Relaxed structures: Ge2Si

The amount of Ga in Ge2Si was varied, by putting it in place of one Si atom (site 2 of 4) in cells of 72, 48 and 24 atoms. In each cell the atoms and the lattice relaxed.

Ge2Si (Cm), relaxed in HSE06 (our DFT code):
{"group": "Cm", "cell": {"a": 20.475, "b": 3.941, "c": 6.505, "beta": 90.0}, "sites": [["Ge", "2a", 0.0566, 0.5, 0.4332], ["Ge", "2a", 0.1091, 0, 0.9328], ["Ge", "2a", 0.221, 0, 0.4405], ["Ge", "2a", 0.2217, 0, 0.0627], ["Ge", "2a", 0.2795, 0.5, 0.5624], ["Ge", "2a", 0.28, 0.5, 0.9404], ["Ge", "2a", 0.4434, 0, 0.561], ["Ge", "2a", 0.4441, 0, 0.9423], ["Si", "2a", 0.0552, 0.5, 0.0607], ["Si", "2a", 0.1105, 0, 0.5611], ["Si", "2a", 0.3892, 0.5, 0.4337], ["Si", "2a", 0.3897, 0.5, 0.0691]]}

Ge2Si (Cm), relaxed in LDA (CP2K):
{"group": "Cm", "cell": {"a": 20.172, "b": 3.887, "c": 6.417, "beta": 90.02}, "sites": [["Ge", "2a", 0.0565, 0.5, 0.4336], ["Ge", "2a", 0.1093, 0, 0.9333], ["Ge", "2a", 0.2212, 0, 0.44], ["Ge", "2a", 0.2218, 0, 0.0628], ["Ge", "2a", 0.2792, 0.5, 0.5625], ["Ge", "2a", 0.2796, 0.5, 0.94], ["Ge", "2a", 0.4435, 0, 0.5612], ["Ge", "2a", 0.4442, 0, 0.9414], ["Si", "2a", 0.0553, 0.5, 0.061], ["Si", "2a", 0.1106, 0, 0.5615], ["Si", "2a", 0.3892, 0.5, 0.4341], ["Si", "2a", 0.3896, 0.5, 0.0684]]}

Ga substituting for Si (site 2 of 4) in Ge2Si (Cm), 4.17% Ga, relaxed in r2SCAN (our DFT code):
72
Lattice="0 -11.8089 0 -0.0006 0 13.0075 -10.2286 -5.9044 -6.5033" pbc="T T T"
Ge -9.074 -15.75 -3.688
Ge -9.074 -11.809 -3.684
Ge -9.074 -7.868 -3.688
Ge -5.727 -13.763 -3.628
Ge -5.727 -9.855 -3.628
Si -7.982 -13.785 -2.851
Si -7.982 -9.832 -2.851
Ge -4.503 -7.883 -2.851
Ge -4.503 -3.926 -2.851
Ge -4.513 -11.809 -2.839
Si -7.97 -5.904 -2.845
Ge -8.001 -13.781 -0.434
Ge -4.514 -11.809 -0.395
Ge -8.001 -9.837 -0.434
Ge -1.135 -9.828 -0.381
Ge -4.499 -7.874 -0.394
Ge -8.001 -5.904 -0.426
Ge -1.142 -5.904 -0.382
Ge -4.499 -3.935 -0.394
Ge -1.135 -1.981 -0.381
Si -9.108 -15.744 0.403
Ge -5.697 -13.778 0.413
Si -9.098 -11.809 0.399
Si -2.257 -11.809 0.433
Ge -5.697 -9.84 0.413
Si -9.108 -7.874 0.403
Ge -5.694 -5.904 0.411
Si -2.256 -7.87 0.452
Si -2.256 -3.939 0.452
Ge -9.074 -15.729 2.829
Ge -9.07 -11.809 2.823
Si -2.265 -11.809 2.807
Ge -9.074 -7.889 2.829
Si -2.27 -7.868 2.821
Si -2.27 -3.941 2.821
Ge -5.704 -13.777 2.862
Ge -5.704 -9.841 2.862
Ge -5.713 -5.904 2.869
Ge -4.508 -11.809 3.644
Ge -1.159 -9.837 3.635
Si -7.978 -5.904 3.645
Ge -1.159 -1.972 3.635
Si -7.956 -13.774 3.652
Si -7.956 -9.844 3.652
Ge -4.511 -7.873 3.668
Ge -1.159 -5.904 3.655
Ge -4.511 -3.936 3.668
Ge -7.992 -13.777 6.068
Ge -4.489 -11.809 6.092
Ge -7.992 -9.841 6.068
Ge -1.146 -9.848 6.103
Ge -4.499 -7.876 6.125
Ge -8 -5.904 6.063
Ge -1.146 -5.904 6.133
Ge -4.499 -3.933 6.125
Ge -1.146 -1.961 6.103
Si -9.098 -15.744 6.903
Ge -5.693 -13.767 6.922
Si -9.099 -11.809 6.899
Si -2.255 -11.809 6.918
Ge -5.693 -9.851 6.922
Si -9.098 -7.874 6.903
Ge -5.699 -5.904 6.918
Si -2.251 -7.881 6.958
Si -2.251 -3.928 6.958
Ga -2.262 -11.809 9.303
Si -2.249 -7.879 9.334
Si -2.249 -3.93 9.334
Ge -5.709 -5.904 9.374
Ge -1.164 -5.904 10.149
Ge -1.149 -9.835 10.164
Ge -1.149 -1.974 10.164

Ga substituting for Si (site 2 of 4) in Ge2Si (Cm), 4.17% Ga, relaxed in PBEsol (our DFT code):
72
Lattice="0 -11.8037 0 -0.001 0 12.9845 -10.2193 -5.9018 -6.4915" pbc="T T T"
Ge -9.065 -15.743 -3.682
Ge -9.065 -11.804 -3.678
Ge -9.065 -7.864 -3.682
Ge -5.724 -13.756 -3.618
Ge -5.724 -9.852 -3.618
Si -7.978 -13.78 -2.846
Ge -4.504 -11.804 -2.835
Si -7.978 -9.827 -2.846
Ge -4.497 -7.88 -2.849
Si -7.965 -5.902 -2.839
Ge -4.497 -3.924 -2.849
Ge -7.997 -13.775 -0.433
Ge -4.508 -11.804 -0.392
Ge -7.997 -9.832 -0.433
Ge -1.135 -9.824 -0.378
Ge -4.492 -7.87 -0.393
Ge -7.997 -5.902 -0.424
Ge -1.142 -5.902 -0.381
Ge -4.492 -3.933 -0.393
Ge -1.135 -1.98 -0.378
Si -9.102 -15.737 0.403
Ge -5.694 -13.772 0.411
Si -9.091 -11.804 0.398
Si -2.253 -11.804 0.433
Ge -5.694 -9.835 0.411
Si -9.102 -7.87 0.403
Ge -5.69 -5.902 0.409
Si -2.253 -7.866 0.452
Si -2.253 -3.937 0.452
Ge -9.066 -15.721 2.825
Ge -9.062 -11.804 2.819
Si -2.261 -11.804 2.801
Ge -9.066 -7.887 2.825
Si -2.267 -7.863 2.815
Si -2.267 -3.941 2.815
Ge -5.7 -13.771 2.859
Ge -5.7 -9.836 2.859
Ge -5.71 -5.902 2.866
Si -7.95 -13.768 3.645
Ge -4.501 -11.804 3.635
Si -7.95 -9.84 3.645
Ge -1.158 -9.832 3.626
Si -7.974 -5.902 3.636
Ge -1.158 -5.902 3.65
Ge -1.158 -1.972 3.626
Ge -4.505 -7.869 3.662
Ge -4.505 -3.935 3.662
Ge -7.987 -13.771 6.057
Ge -4.483 -11.804 6.081
Ge -7.987 -9.836 6.057
Ge -1.146 -9.843 6.091
Ge -4.493 -7.872 6.118
Ge -7.996 -5.902 6.051
Ge -1.146 -5.902 6.125
Ge -4.493 -3.931 6.118
Ge -1.146 -1.961 6.091
Si -9.09 -15.737 6.89
Ge -5.689 -13.76 6.911
Si -9.092 -11.804 6.886
Si -2.25 -11.804 6.905
Ge -5.689 -9.848 6.911
Si -9.09 -7.87 6.89
Si -2.247 -7.878 6.948
Ge -5.697 -5.902 6.906
Si -2.247 -3.925 6.948
Ga -2.256 -11.804 9.284
Si -2.245 -7.876 9.318
Si -2.245 -3.928 9.318
Ge -5.705 -5.902 9.36
Ge -1.15 -9.832 10.146
Ge -1.164 -5.902 10.13
Ge -1.15 -1.971 10.146

Ga substituting for Si (site 2 of 4) in Ge2Si (Cm), 4.17% Ga, relaxed in r2SCAN+rVV10 (our DFT code):
72
Lattice="0 -11.7745 0 -0.0006 0 12.9741 -10.1977 -5.8872 -6.4865" pbc="T T T"
Ge -9.047 -15.704 -3.678
Ge -9.047 -11.774 -3.675
Ge -9.047 -7.845 -3.678
Ge -5.709 -13.723 -3.619
Ge -5.709 -9.826 -3.619
Si -7.958 -13.745 -2.843
Ge -4.499 -11.774 -2.831
Si -7.958 -9.804 -2.843
Ge -4.49 -7.86 -2.844
Si -7.946 -5.887 -2.837
Ge -4.49 -3.915 -2.844
Ge -7.976 -13.741 -0.433
Ge -4.501 -11.774 -0.395
Ge -7.976 -9.808 -0.433
Ge -1.131 -9.8 -0.381
Ge -4.486 -7.851 -0.394
Ge -7.977 -5.887 -0.425
Ge -1.139 -5.887 -0.382
Ge -4.486 -3.923 -0.394
Ge -1.131 -1.975 -0.381
Si -9.081 -15.698 0.403
Ge -5.68 -13.738 0.412
Si -9.071 -11.774 0.399
Si -2.25 -11.774 0.432
Ge -5.68 -9.811 0.412
Si -9.081 -7.851 0.403
Ge -5.677 -5.887 0.41
Si -2.25 -7.847 0.45
Si -2.25 -3.927 0.45
Ge -9.047 -15.683 2.822
Ge -9.043 -11.774 2.816
Si -2.258 -11.774 2.8
Ge -9.047 -7.866 2.822
Si -2.263 -7.844 2.814
Si -2.263 -3.93 2.814
Ge -5.686 -13.736 2.854
Ge -5.686 -9.813 2.854
Ge -5.696 -5.887 2.861
Si -7.932 -13.734 3.643
Ge -4.494 -11.774 3.635
Si -7.932 -9.815 3.643
Ge -1.155 -9.808 3.626
Si -7.954 -5.887 3.636
Ge -1.155 -5.887 3.647
Ge -1.155 -1.966 3.626
Ge -4.498 -7.85 3.659
Ge -4.498 -3.925 3.659
Ge -7.975 -5.887 6.047
Ge -7.967 -13.737 6.052
Ge -4.476 -11.774 6.076
Ge -7.967 -9.812 6.052
Ge -1.142 -9.819 6.086
Ge -4.487 -7.853 6.109
Ge -1.142 -5.887 6.117
Ge -4.487 -3.922 6.109
Ge -1.142 -1.956 6.086
Si -9.07 -15.698 6.886
Ge -5.675 -13.726 6.905
Si -9.072 -11.774 6.882
Si -2.248 -11.774 6.9
Ge -5.675 -9.823 6.905
Si -9.07 -7.851 6.886
Si -2.245 -7.858 6.94
Ge -5.683 -5.887 6.901
Si -2.245 -3.916 6.94
Ga -2.254 -11.774 9.278
Si -2.243 -7.856 9.311
Ge -5.691 -5.887 9.349
Si -2.243 -3.918 9.311
Ge -1.145 -9.807 10.139
Ge -1.16 -5.887 10.124
Ge -1.145 -1.968 10.139

Ga substituting for Si (site 2 of 4) in Ge2Si (Cm), 4.17% Ga, relaxed in HSE06 (our DFT code):
72
Lattice="0 -11.8218 0 -0.0011 0 13.0387 -10.2385 -5.9109 -6.5185" pbc="T T T"
Ge -9.081 -15.767 -3.7
Ge -9.083 -11.822 -3.696
Ge -9.081 -7.876 -3.7
Ge -5.732 -13.779 -3.638
Ge -5.732 -9.865 -3.638
Si -7.991 -13.8 -2.856
Si -7.991 -9.844 -2.856
Ge -4.507 -7.891 -2.857
Ge -4.507 -3.931 -2.857
Ge -4.523 -11.822 -2.838
Si -7.978 -5.911 -2.849
Ge -8.011 -13.796 -0.438
Ge -4.52 -11.822 -0.393
Ge -8.011 -9.848 -0.438
Ge -1.137 -9.837 -0.38
Ge -4.502 -7.882 -0.396
Ge -8.01 -5.911 -0.429
Ge -1.145 -5.911 -0.385
Ge -4.502 -3.939 -0.396
Ge -1.137 -1.985 -0.38
Si -9.118 -15.761 0.406
Ge -5.704 -13.795 0.416
Si -9.108 -11.822 0.402
Si -2.257 -11.822 0.439
Ge -5.704 -9.849 0.416
Si -9.118 -7.882 0.406
Ge -5.699 -5.911 0.414
Si -2.258 -7.877 0.458
Si -2.258 -3.945 0.458
Ge -9.084 -15.746 2.833
Ge -9.08 -11.822 2.827
Si -2.266 -11.822 2.81
Ge -9.084 -7.898 2.833
Si -2.272 -7.875 2.824
Si -2.272 -3.947 2.824
Ge -5.711 -13.794 2.867
Ge -5.711 -9.85 2.867
Ge -5.719 -5.911 2.874
Ge -1.16 -9.846 3.643
Ge -1.16 -1.976 3.643
Si -7.967 -13.789 3.663
Ge -4.513 -11.822 3.654
Si -7.967 -9.855 3.663
Ge -4.514 -7.881 3.68
Si -7.987 -5.911 3.654
Ge -1.161 -5.911 3.668
Ge -4.514 -3.941 3.68
Ge -8.001 -13.792 6.08
Ge -4.493 -11.822 6.102
Ge -8.001 -9.852 6.08
Ge -1.148 -9.857 6.113
Ge -4.502 -7.884 6.141
Ge -8.008 -5.911 6.074
Ge -1.149 -5.911 6.148
Ge -4.502 -3.937 6.141
Ge -1.148 -1.964 6.113
Si -9.106 -15.762 6.922
Ge -5.697 -13.781 6.941
Si -9.109 -11.822 6.918
Si -2.254 -11.822 6.933
Ge -5.697 -9.862 6.941
Si -9.106 -7.882 6.922
Ge -5.705 -5.911 6.937
Si -2.251 -7.891 6.98
Si -2.251 -3.931 6.98
Ga -2.262 -11.822 9.321
Si -2.25 -7.887 9.354
Ge -5.714 -5.911 9.395
Si -2.25 -3.935 9.354
Ge -1.152 -9.841 10.195
Ge -1.167 -5.911 10.174
Ge -1.152 -1.981 10.195

Ga substituting for Si (site 2 of 4) in Ge2Si (Cm), 4.17% Ga, relaxed in LDA (CP2K):
72
Lattice="0 -11.6606 0 -0.0007 0 12.8418 -10.096 -5.8303 -6.4203" pbc="T T T"
Ge -8.959 -15.552 -3.638
Ge -5.65 -13.589 -3.583
Ge -8.959 -11.661 -3.634
Ge -5.65 -9.732 -3.583
Ge -8.959 -7.769 -3.638
Si -7.877 -13.613 -2.814
Ge -4.456 -11.661 -2.802
Si -7.877 -9.709 -2.814
Ge -4.45 -7.784 -2.816
Si -7.865 -5.83 -2.807
Ge -4.45 -3.876 -2.816
Ge -7.893 -13.608 -0.426
Ge -4.463 -11.661 -0.392
Ge -7.893 -9.713 -0.426
Ge -1.119 -9.705 -0.379
Ge -4.446 -7.775 -0.391
Ge -7.892 -5.83 -0.417
Ge -1.127 -5.83 -0.381
Ge -4.446 -3.885 -0.391
Ge -1.119 -1.956 -0.379
Si -8.991 -15.546 0.4
Ge -5.622 -13.605 0.408
Si -8.98 -11.661 0.395
Si -2.231 -11.661 0.424
Ge -5.622 -9.716 0.408
Si -8.991 -7.775 0.4
Si -2.23 -7.771 0.443
Ge -5.617 -5.83 0.406
Si -2.23 -3.889 0.443
Ge -8.959 -15.531 2.796
Ge -5.626 -13.604 2.824
Ge -8.955 -11.661 2.79
Si -2.237 -11.661 2.773
Ge -5.626 -9.718 2.824
Ge -8.959 -7.791 2.796
Si -2.241 -7.769 2.787
Ge -5.635 -5.83 2.83
Si -2.241 -3.892 2.787
Si -7.851 -13.601 3.606
Ge -4.454 -11.661 3.597
Si -7.851 -9.72 3.606
Ge -1.141 -9.714 3.589
Ge -4.457 -7.774 3.622
Si -7.872 -5.83 3.598
Ge -1.142 -5.83 3.611
Ge -4.457 -3.887 3.622
Ge -1.141 -1.947 3.589
Ge -7.883 -13.604 5.994
Ge -4.436 -11.661 6.011
Ge -7.883 -9.717 5.994
Ge -1.132 -9.725 6.02
Ge -4.447 -7.777 6.046
Ge -7.891 -5.83 5.988
Ge -4.447 -3.884 6.046
Ge -1.132 -1.936 6.02
Ge -1.131 -5.83 6.053
Si -8.979 -15.546 6.816
Ge -5.617 -13.593 6.834
Si -8.981 -11.661 6.813
Si -2.229 -11.661 6.828
Ge -5.617 -9.728 6.834
Si -8.979 -7.775 6.816
Ge -5.624 -5.83 6.83
Si -2.224 -7.783 6.867
Si -2.224 -3.878 6.867
Ga -2.234 -11.661 9.186
Si -2.221 -7.782 9.218
Si -2.221 -3.879 9.218
Ge -5.63 -5.83 9.252
Ge -1.132 -9.714 10.036
Ge -1.147 -5.83 10.021
Ge -1.132 -1.946 10.036

Ga substituting for Si (site 2 of 4) in Ge2Si (Cm), 6.25% Ga, relaxed in r2SCAN (our DFT code):
48
Lattice="0.0018 -7.8635 -6.5059 0 -7.8635 6.5059 -10.2391 1.9671 0.0014" pbc="T T T"
Si -2.26 -7.863 -6.071
Ge -9.071 -7.864 -3.685
Si -2.268 -7.863 -3.699
Ge -9.082 -3.936 -3.686
Ge -5.71 -9.833 -3.64
Ge -5.719 -5.886 -3.64
Ge -1.153 -9.828 -2.87
Ge -4.513 -7.86 -2.858
Ge -1.157 -5.902 -2.869
Si -7.973 -1.978 -2.854
Si -7.963 -9.827 -2.849
Si -7.977 -5.896 -2.843
Ge -4.496 -3.925 -2.842
Ge -1.136 -13.743 -0.379
Ge -4.497 -11.793 -0.386
Ge -7.999 -9.826 -0.431
Ge -1.142 -9.822 -0.402
Ge -4.491 -7.862 -0.41
Ge -8.004 -5.896 -0.424
Ge -1.144 -5.905 -0.402
Ge -4.497 -3.934 -0.385
Ge -8.005 -1.97 -0.437
Ge -1.135 -1.981 -0.379
Ge -4.517 0.001 -0.394
Ge -5.709 -13.758 0.416
Si -9.108 -11.792 0.402
Ge -5.697 -9.822 0.421
Si -9.115 -7.864 0.404
Si -2.257 -7.864 0.417
Ge -5.7 -5.904 0.422
Si -9.118 -3.929 0.404
Ge -5.705 -1.968 0.417
Si -9.106 -0.001 0.401
Si -2.254 -11.784 0.459
Si -2.254 -3.942 0.459
Si -2.25 -11.792 2.83
Ge -9.084 -7.88 2.831
Ga -2.265 -7.863 2.803
Ge -9.096 -3.908 2.83
Si -2.259 -3.934 2.83
Ge -5.721 -9.823 2.878
Ge -5.741 -5.908 2.88
Si -8.002 -5.887 3.645
Ge -1.148 -9.838 3.663
Ge -4.518 -7.86 3.668
Ge -1.157 -5.885 3.664
Ge -4.508 -3.941 3.663
Ge -8.011 -5.895 6.064

Ga substituting for Si (site 2 of 4) in Ge2Si (Cm), 6.25% Ga, relaxed in PBEsol (our DFT code):
48
Lattice="0.0018 -7.8575 -6.495 -0.0001 -7.8576 6.4951 -10.231 1.9655 0.0015" pbc="T T T"
Si -2.256 -7.857 -6.061
Ge -9.062 -7.858 -3.679
Si -2.265 -7.857 -3.693
Ge -9.075 -3.934 -3.68
Ge -5.707 -9.827 -3.632
Ge -5.717 -5.88 -3.632
Ge -1.152 -9.821 -2.868
Ge -4.508 -7.853 -2.856
Ge -1.157 -5.898 -2.867
Si -7.957 -9.82 -2.844
Si -7.972 -5.892 -2.837
Ge -4.489 -3.922 -2.839
Si -7.968 -1.978 -2.85
Ge -1.136 -13.732 -0.376
Ge -4.491 -11.784 -0.384
Ge -7.995 -9.819 -0.43
Ge -1.142 -9.814 -0.403
Ge -4.486 -7.857 -0.41
Ge -7.999 -5.892 -0.422
Ge -1.144 -5.9 -0.403
Ge -4.491 -3.931 -0.383
Ge -8.002 -1.969 -0.437
Ge -1.135 -1.98 -0.376
Ge -4.512 0.001 -0.391
Ge -5.707 -13.748 0.414
Si -9.101 -11.784 0.401
Ge -5.694 -9.815 0.42
Si -9.109 -7.859 0.403
Si -2.253 -7.858 0.415
Ge -5.696 -5.9 0.421
Si -9.112 -3.926 0.403
Ge -5.703 -1.967 0.416
Si -9.099 -0.001 0.4
Si -2.251 -11.774 0.46
Si -2.25 -3.94 0.46
Si -2.245 -11.783 2.825
Ge -9.076 -7.876 2.826
Ga -2.26 -7.857 2.796
Ge -9.091 -3.904 2.825
Si -2.256 -3.931 2.825
Ge -5.717 -9.816 2.877
Ge -5.739 -5.905 2.878
Si -7.999 -5.882 3.636
Ge -1.148 -9.828 3.658
Ge -4.51 -7.854 3.661
Ge -1.159 -5.882 3.659
Ge -4.502 -3.939 3.656
Ge -8.007 -5.891 6.052

Ga substituting for Si (site 2 of 4) in Ge2Si (Cm), 6.25% Ga, relaxed in r2SCAN+rVV10 (our DFT code):
48
Lattice="0.0019 -7.8399 -6.4891 0.0001 -7.8398 6.4891 -10.2089 1.9613 0.0014" pbc="T T T"
Si -2.253 -7.839 -6.056
Ge -9.044 -7.84 -3.676
Si -2.261 -7.839 -3.689
Ge -9.056 -3.924 -3.676
Ge -5.693 -9.804 -3.631
Ge -5.702 -5.868 -3.631
Ge -1.149 -9.799 -2.862
Ge -4.5 -7.836 -2.851
Ge -1.153 -5.884 -2.861
Si -7.939 -9.798 -2.841
Si -7.953 -5.878 -2.835
Ge -4.483 -3.913 -2.835
Si -7.949 -1.972 -2.846
Ge -1.132 -13.702 -0.379
Ge -4.485 -11.758 -0.385
Ge -7.975 -9.797 -0.43
Ge -1.139 -9.792 -0.403
Ge -4.479 -7.839 -0.41
Ge -7.98 -5.878 -0.423
Ge -1.141 -5.887 -0.403
Ge -4.484 -3.923 -0.385
Ge -7.981 -1.964 -0.436
Ge -1.132 -1.975 -0.379
Ge -4.505 0.001 -0.394
Ge -5.692 -13.717 0.415
Si -9.08 -11.757 0.402
Ge -5.68 -9.793 0.42
Si -9.088 -7.841 0.403
Si -2.25 -7.84 0.417
Ge -5.683 -5.886 0.421
Si -9.091 -3.917 0.404
Ge -5.688 -1.962 0.416
Si -9.079 -0.001 0.4
Si -2.248 -11.749 0.457
Si -2.248 -3.93 0.457
Si -2.243 -11.756 2.822
Ge -9.057 -7.857 2.823
Ga -2.258 -7.839 2.796
Ge -9.07 -3.896 2.823
Si -2.253 -3.923 2.823
Ge -5.703 -9.793 2.87
Ge -5.724 -5.891 2.872
Si -7.978 -5.869 3.636
Ge -1.145 -9.807 3.655
Ge -4.504 -7.836 3.658
Ge -1.153 -5.868 3.656
Ge -4.495 -3.929 3.654
Ge -7.987 -5.877 6.048

Ga substituting for Si (site 2 of 4) in Ge2Si (Cm), 6.25% Ga, relaxed in HSE06 (our DFT code):
48
Lattice="0.0015 -7.8781 -6.5245 0 -7.878 6.5243 -10.2471 1.9705 0.0012" pbc="T T T"
Si -2.259 -7.878 -6.084
Ge -5.715 -9.853 -3.652
Ge -9.077 -7.878 -3.7
Si -2.268 -7.879 -3.713
Ge -5.725 -5.897 -3.652
Ge -9.089 -3.943 -3.7
Si -7.971 -9.845 -2.854
Ge -1.155 -9.846 -2.88
Ge -4.518 -7.874 -2.867
Ge -1.16 -5.913 -2.879
Si -7.981 -1.981 -2.859
Si -7.984 -5.907 -2.848
Ge -4.501 -3.934 -2.848
Ge -1.138 -13.767 -0.378
Ge -4.5 -11.814 -0.388
Ge -8.006 -9.844 -0.435
Ge -1.145 -9.841 -0.41
Ge -4.494 -7.877 -0.417
Ge -8.011 -5.907 -0.427
Ge -1.147 -5.916 -0.409
Ge -4.5 -3.942 -0.387
Ge -8.012 -1.974 -0.441
Ge -1.138 -1.988 -0.377
Ge -4.523 0.001 -0.392
Ge -5.713 -13.782 0.419
Si -9.113 -11.815 0.406
Ge -5.7 -9.839 0.422
Si -9.124 -7.879 0.406
Si -2.254 -7.879 0.415
Ge -5.702 -5.916 0.424
Si -9.126 -3.936 0.406
Ge -5.709 -1.974 0.421
Si -9.112 -0.001 0.405
Si -2.253 -11.804 0.464
Si -2.253 -3.952 0.464
Si -2.251 -11.815 2.833
Ge -9.093 -7.894 2.835
Ga -2.264 -7.877 2.805
Ge -9.104 -3.915 2.834
Si -2.258 -3.941 2.834
Ge -5.725 -9.842 2.884
Ge -5.743 -5.918 2.885
Ge -1.152 -9.861 3.682
Ge -4.528 -7.876 3.687
Si -8.008 -5.898 3.656
Ge -1.159 -5.891 3.683
Ge -4.511 -3.948 3.676
Ge -8.018 -5.905 6.077

Ga substituting for Si (site 2 of 4) in Ge2Si (Cm), 6.25% Ga, relaxed in LDA (CP2K):
48
Lattice="0.0019 -7.7629 -6.4228 -0.0001 -7.7629 6.4228 -10.1082 1.9419 0.0016" pbc="T T T"
Si -2.233 -7.762 -5.997
Si -2.241 -7.762 -3.65
Ge -5.634 -9.708 -3.596
Ge -8.956 -7.763 -3.636
Ge -5.642 -5.811 -3.595
Ge -8.969 -3.886 -3.636
Si -7.859 -9.702 -2.811
Ge -1.136 -9.703 -2.833
Ge -4.46 -7.759 -2.822
Si -7.873 -5.821 -2.805
Ge -1.14 -5.826 -2.832
Ge -4.442 -3.875 -2.806
Si -7.869 -1.954 -2.816
Ge -1.12 -13.567 -0.377
Ge -4.446 -11.642 -0.382
Ge -7.892 -9.7 -0.423
Ge -1.128 -9.695 -0.402
Ge -4.439 -7.762 -0.408
Ge -7.896 -5.821 -0.415
Ge -1.129 -5.831 -0.402
Ge -4.445 -3.884 -0.382
Ge -1.12 -1.956 -0.377
Ge -7.898 -1.945 -0.428
Ge -4.466 0.001 -0.39
Ge -5.634 -13.582 0.411
Si -8.99 -11.642 0.398
Ge -5.622 -9.696 0.416
Si -8.998 -7.764 0.4
Si -2.231 -7.763 0.41
Ge -5.624 -5.829 0.417
Si -9.001 -3.879 0.401
Ge -5.631 -1.943 0.412
Si -8.988 0 0.397
Si -2.228 -11.632 0.45
Si -2.228 -3.892 0.45
Si -2.222 -11.64 2.796
Ge -5.644 -9.697 2.84
Ge -8.97 -7.78 2.798
Ga -2.239 -7.761 2.769
Ge -5.664 -5.834 2.842
Ge -8.983 -3.857 2.797
Si -2.232 -3.885 2.796
Ge -1.132 -9.707 3.618
Ge -4.463 -7.76 3.622
Si -7.898 -5.811 3.598
Ge -1.141 -5.813 3.619
Ge -4.455 -3.891 3.616
Ge -7.904 -5.819 5.989

Ga substituting for Si (site 2 of 4) in Ge2Si (Cm), 12.5% Ga, relaxed in r2SCAN (our DFT code):
24
Lattice="0.0012 -3.9247 -6.5407 0.0001 -3.9242 6.5404 -10.2365 1.9639 0.0009" pbc="T T T"
Si -2.239 -3.924 -3.705
Ge -5.719 -1.944 -3.655
Ge -1.149 -5.891 -2.86
Ge -4.506 -3.925 -2.884
Si -7.963 -1.969 -2.855
Ge -1.142 -1.959 -2.863
Ge -8.001 -5.884 -0.437
Ge -1.136 -5.872 -0.404
Ge -4.492 -3.924 -0.43
Ge -7.997 -1.963 -0.434
Ge -1.136 -1.976 -0.406
Ge -4.513 0.001 -0.375
Ge -5.702 -5.872 0.428
Si -9.113 -3.922 0.414
Si -2.263 -3.924 0.422
Ge -5.701 -1.975 0.431
Si -9.113 0.001 0.411
Si -2.249 0 0.451
Ge -9.077 -3.937 2.84
Ga -2.277 -3.925 2.797
Ge -9.092 0.013 2.836
Ge -5.735 -1.976 2.888
Ge -4.516 -3.918 3.717
Si -7.991 -1.954 3.68

Ga substituting for Si (site 2 of 4) in Ge2Si (Cm), 12.5% Ga, relaxed in PBEsol (our DFT code):
24
Lattice="0.0017 -3.9203 -6.5332 0.0003 -3.9198 6.5329 -10.2242 1.9628 0.0012" pbc="T T T"
Si -2.231 -3.92 -3.7
Ge -5.713 -1.937 -3.649
Ge -1.15 -5.889 -2.857
Ge -4.497 -3.919 -2.887
Si -7.954 -1.968 -2.851
Ge -1.141 -1.954 -2.861
Ge -7.993 -5.877 -0.438
Ge -1.134 -5.866 -0.403
Ge -4.484 -3.919 -0.435
Ge -7.989 -1.959 -0.433
Ge -1.135 -1.973 -0.406
Ge -4.506 0.002 -0.368
Ge -5.696 -5.862 0.428
Si -9.103 -3.917 0.414
Si -2.259 -3.919 0.42
Ge -5.695 -1.974 0.432
Si -9.102 0.002 0.411
Si -2.243 0 0.454
Ge -9.065 -3.933 2.837
Ga -2.274 -3.922 2.79
Ge -9.083 0.015 2.832
Ge -5.731 -1.975 2.888
Ge -4.504 -3.911 3.717
Si -7.984 -1.95 3.676

Ga substituting for Si (site 2 of 4) in Ge2Si (Cm), 12.5% Ga, relaxed in r2SCAN+rVV10 (our DFT code):
24
Lattice="0.0014 -3.9123 -6.5241 0.0002 -3.9119 6.5238 -10.2045 1.9582 0.001" pbc="T T T"
Si -2.231 -3.912 -3.695
Ge -5.7 -1.935 -3.647
Ge -1.146 -5.874 -2.852
Ge -4.492 -3.911 -2.878
Ge -1.138 -1.952 -2.855
Si -7.938 -1.963 -2.847
Ge -7.975 -5.865 -0.436
Ge -1.132 -5.855 -0.404
Ge -4.479 -3.911 -0.431
Ge -7.971 -1.956 -0.433
Ge -1.132 -1.97 -0.406
Ge -4.499 0.001 -0.374
Ge -5.684 -5.852 0.427
Si -9.084 -3.91 0.413
Si -2.256 -3.912 0.421
Ge -5.683 -1.969 0.431
Si -9.084 0.001 0.411
Si -2.242 0 0.45
Ge -9.049 -3.924 2.833
Ga -2.271 -3.914 2.79
Ge -9.064 0.013 2.829
Ge -5.717 -1.969 2.881
Ge -4.501 -3.904 3.71
Si -7.966 -1.948 3.672

Ga substituting for Si (site 2 of 4) in Ge2Si (Cm), 12.5% Ga, relaxed in HSE06 (our DFT code):
24
Lattice="-0.0012 -3.9387 -6.5419 -0.0024 -3.9347 6.5395 -10.264 1.9638 0.0015" pbc="T T T"
Si -2.25 -3.939 -3.708
Ge -5.735 -1.953 -3.652
Ge -1.151 -5.908 -2.864
Ge -4.522 -3.942 -2.889
Si -7.988 -1.983 -2.857
Ge -1.142 -1.974 -2.864
Ge -8.031 -5.908 -0.439
Ge -1.142 -5.893 -0.406
Ge -4.51 -3.939 -0.432
Ge -8.024 -1.974 -0.434
Ge -1.14 -1.984 -0.405
Ge -4.528 -0.002 -0.37
Ge -5.72 -5.891 0.427
Si -9.138 -3.94 0.412
Si -2.273 -3.938 0.417
Ge -5.717 -1.984 0.43
Si -9.135 -0.003 0.411
Si -2.256 -0.001 0.452
Ge -9.099 -3.953 2.84
Ga -2.292 -3.936 2.798
Ge -9.112 0.012 2.837
Ge -5.751 -1.984 2.891
Ge -4.538 -3.935 3.72
Si -8.017 -1.964 3.678
